Computed properties of IrPtRh4Co6 (P1)

This crystal was built from IrRh2Co3 (Cm; itself made from Co by substitution) by replacing 50% of the Ir by Pt in an ordered pattern.

Our DFT code relaxed the cell in r2SCAN, with our DFT code's soft PAW datasets, plane waves to 500 eV, Gaussian smearing of 0.1 eV. A copy was also relaxed with PBEsol (our DFT code) and the machine-learned potential PET-OMat-S.

Computing times, on virtual CPUs of a shared Intel Xeon (Granite Rapids) server
Method | k-points | One run
r2SCAN (our DFT code) | 7×7×6 | 5.4 min on 16 CPUs
r2SCAN (VASP) | 7×7×6 | not given
PBEsol (our DFT code) | 7×7×6 | 2.9 min on 16 CPUs
r2SCAN+rVV10 (our DFT code) | 7×7×6 | 4.8 min on 8 CPUs
PET-OMat-S | n/a | under 1 s on 1 CPU
One run is the wall time to compute the 12-atom cell from scratch, at fixed geometry with those k-points, plus any analysis of its bands, orbitals and charges, which differs between methods.

r2SCAN tends to overstate a metal's moments. The density of states is a broadened average over interpolated bands, and can be 20% or more from the value at the Fermi level itself. The spins were started parallel, and another order may lie lower.

The crystal is triclinic (P1). Its primitive cell in extended XYZ format, in Å:
12
Lattice="1.3405 -1.2754 4.5644 5.366 -0.0002 -0.0011 -2.6833 6.2651 -0.05" pbc="T T T"
Co 4.013 2.013 3.288
Co 1.349 2.009 3.274
Co 5.358 0.129 4.228
Co 2.688 0.136 4.23
Co -1.346 4.892 0.221
Co 1.35 4.887 0.229
Rh 5.364 0.337 1.66
Rh 2.683 0.345 1.668
Rh -1.347 4.639 2.898
Rh 1.348 4.642 2.89
Pt -0.002 2.952 1.244
Ir 2.683 2.957 1.25

Property | r2SCAN | PBEsol | PET-OMat-S
Formation energy (eV/atom) | −0.016 | 0.041 | 0.023
Spin moment per atom (μB) | 1.41 | 1.05 | n/a
Volume per atom (Å³) | 12.76 | 12.35 | 12.85
Bulk modulus (GPa) | n/a | n/a | 157
Density of states within 0.4 eV of E_F (states/eV per atom) | 0.89 | 1.27 | n/a

It has no band gap in r2SCAN, and the states at the Fermi level are mainly Co d and Rh d.

At 0 K, PET-OMat-S finds no imaginary vibration in a supercell of 48 atoms.